Computed properties of YScGaN3 (C2/m)

This crystal was derived from YScAlN3 (C2/m; itself made from ScN by substitution) by replacing Al by Ga.

Method
We optimised the atoms and lattice with plane-wave r2SCAN in VASP, keeping the symmetry. For comparison we relaxed it with PBE (VASP) and the machine-learned potential PET-MAD-S 1.6.

Computing times, on virtual CPUs of a shared server
Method | k-points | One run
r2SCAN (VASP) | 8×8×3 | 3.4 min on 6 CPUs
PBE (VASP) | 8×8×3 | 3.6 min on 2 CPUs
MS2 (VASP) | 8×8×3 | 13 min on 2 CPUs
PET-MAD-S 1.6 | n/a | 3.6 s on 1 CPU
One run is the wall time to compute the 12-atom cell from scratch, at fixed geometry with those k-points, plus any analysis of its bands, orbitals and charges, which differs between methods.

A machine-learned potential finds that this structure, once disturbed, distorts and gains at least 68 meV per atom.

Structure
The crystal is monoclinic (C2/m). Its primitive cell in extended XYZ format, in Å:
12
Lattice="5.4305 -1.6565 0.0859 5.4305 1.6565 0.0859 -3.8141 0 7.9834" pbc="T T T"
N 5.962 0 2.605
N 0 0 0
N 3.977 0 6.92
N 1.085 0 5.55
N -1.907 0 3.992
N 3.07 0 1.235
Ga 6.915 0 0.738
Ga 0.132 0 7.417
Sc 9.941 0 2.022
Sc -2.894 0 6.134
Y 4.99 0 4.866
Y 2.057 0 3.289

Stability
At 0 K, PET-MAD-S 1.6 finds it unstable, with imaginary vibration at the zone centre (down to 168i cm⁻¹).

Properties
Property | r2SCAN | PBE | PET-MAD-S 1.6
Band gap (eV) | 1.08 | 0.74 | n/a
Formation energy (eV/atom) | −1.380 | −1.126 | −1.388
Volume per atom (Å³) | 12.06 | 12.26 | 12.02
Harmonic-mean electron mass (m_e) | 0.401 | 0.398 | n/a
Harmonic-mean hole mass (m_e) | 0.46 | 0.43 | n/a

In r2SCAN the gap is indirect; the valence edge is mainly N p; the conduction edge is mainly Y d and Sc d.